Relaxed structures: V2O3

In V2O3, a fraction x of the V atoms was replaced by Sc. Every composition used one cell of 10 atoms with 4 of these sites, and the atoms and the lattice relaxed.

ScV3O6 (R3), spin-polarized, relaxed in PBEsol (VASP):
{"group": "R3", "cell": {"a": 5.04, "c": 13.945}, "sites": [["O", "9b", 0.0082, 0.321, 0.2462], ["O", "9b", 0.0215, 0.7118, 0.75], ["Sc", "3a", 0, 0, 0.3562], ["V", "3a", 0, 0, 0.1551], ["V", "3a", 0, 0, 0.6509], ["V", "3a", 0, 0, 0.849]]}

ScVO3 (R3c), spin-polarized, relaxed in PBEsol (VASP):
{"group": "R3c", "cell": {"a": 5.148, "c": 13.811}, "sites": [["O", "18b", 0.047, 0.3517, 0.4199], ["Sc", "6a", 0, 0, 0.1419], ["V", "6a", 0, 0, 0.3483]]}

Sc3VO6 (R3), spin-polarized, relaxed in PBEsol (VASP):
{"group": "R3", "cell": {"a": 5.238, "c": 14.018}, "sites": [["O", "9b", 0.0374, 0.3507, 0.9168], ["O", "9b", 0.0441, 0.6746, 0.4196], ["Sc", "3a", 0, 0, 0.1456], ["Sc", "3a", 0, 0, 0.3558], ["Sc", "3a", 0, 0, 0.6409], ["V", "3a", 0, 0, 0.8482]]}
